Relaxed structures: Cu4I3Cl

One point defect at a time was put into Cu4I3Cl: Cu vacancy; Cl vacancy; I vacancy. The perfect cell has 32 atoms. Its lattice was held, and the atoms relaxed.

Cu4I3Cl (P-43m), relaxed in PBEsol (GPAW):
{"group": "P-43m", "cell": {"a": 5.816}, "sites": [["Cl", "1a", 0, 0, 0], ["Cu", "4e", 0.2334, 0.2334, 0.2334], ["I", "3c", 0, 0.5, 0.5]]}

A neutral Cu vacancy in Cu4I3Cl (P-43m), 32-atom cell, relaxed in r2SCAN (VASP):
{"group": "R3m", "cell": {"a": 16.585, "c": 10.156}, "sites": [["Cl", "3a", 0, 0, 0.9828], ["Cl", "9b", 0.0006, 0.5003, 0.0009], ["Cu", "9b", 0.0774, 0.1549, 0.9201], ["Cu", "9b", 0.1673, 0.3347, 0.5688], ["Cu", "9b", 0.1784, 0.0892, 0.5853], ["Cu", "18c", 0.0065, 0.2501, 0.2583], ["I", "9b", 0.0838, 0.1675, 0.6653], ["I", "9b", 0.1612, 0.0806, 0.3349], ["I", "18c", 0.0007, 0.2502, 0.0012]]}

A neutral Cu vacancy in Cu4I3Cl (P-43m), 32-atom cell, relaxed in PBEsol (GPAW):
{"group": "R3m", "cell": {"a": 16.451, "c": 10.074}, "sites": [["Cl", "3a", 0, 0, 0.9842], ["Cl", "9b", 0.0007, 0.5004, 0.0009], ["Cu", "9b", 0.0771, 0.1542, 0.9203], ["Cu", "9b", 0.1673, 0.3347, 0.5678], ["Cu", "9b", 0.1797, 0.0899, 0.5857], ["Cu", "18c", 0.0079, 0.2505, 0.2587], ["I", "9b", 0.0836, 0.1673, 0.6651], ["I", "9b", 0.1593, 0.0797, 0.3345], ["I", "18c", 0.001, 0.2506, 0.0011]]}

A neutral Cl vacancy in Cu4I3Cl (P-43m), 32-atom cell, relaxed in r2SCAN (VASP):
{"group": "I-43m", "cell": {"a": 11.727}, "sites": [["Cl", "6b", 0, 0, 0.5], ["Cu", "8c", 0.0742, 0.0742, 0.0742], ["Cu", "24g", 0.1191, 0.3792, 0.3792], ["I", "24g", 0.0039, 0.2446, 0.2446]]}

A neutral Cl vacancy in Cu4I3Cl (P-43m), 32-atom cell, relaxed in PBEsol (GPAW):
{"group": "I-43m", "cell": {"a": 11.633}, "sites": [["Cl", "6b", 0, 0, 0.5], ["Cu", "8c", 0.0752, 0.0752, 0.0752], ["Cu", "24g", 0.1182, 0.38, 0.38], ["I", "24g", 0.0047, 0.2436, 0.2436]]}

A neutral I vacancy in Cu4I3Cl (P-43m), 32-atom cell, relaxed in r2SCAN (VASP) (doubtful: a reported test of magnetic order or of stability may not show what is said of it):
{"group": "I-42m", "cell": {"a": 11.727, "c": 11.727}, "sites": [["Cl", "8i", 0.2431, 0.2431, 0.5048], ["Cu", "8i", 0.1305, 0.1305, 0.6252], ["Cu", "8i", 0.2331, 0.2331, 0.2221], ["Cu", "16j", 0.1336, 0.3567, 0.3758], ["I", "2b", 0, 0, 0.5], ["I", "4c", 0, 0.5, 0], ["I", "16j", 0.0028, 0.2428, 0.238]]}

A neutral I vacancy in Cu4I3Cl (P-43m), 32-atom cell, relaxed in PBEsol (GPAW) (doubtful: a reported test of magnetic order or of stability may not show what is said of it):
{"group": "I-42m", "cell": {"a": 11.633, "c": 11.633}, "sites": [["Cl", "8i", 0.2439, 0.2439, 0.5046], ["Cu", "8i", 0.1308, 0.1308, 0.6233], ["Cu", "8i", 0.2348, 0.2348, 0.2244], ["Cu", "16j", 0.1333, 0.3575, 0.3779], ["I", "2b", 0, 0, 0.5], ["I", "4c", 0, 0.5, 0], ["I", "16j", 0.0033, 0.2423, 0.238]]}
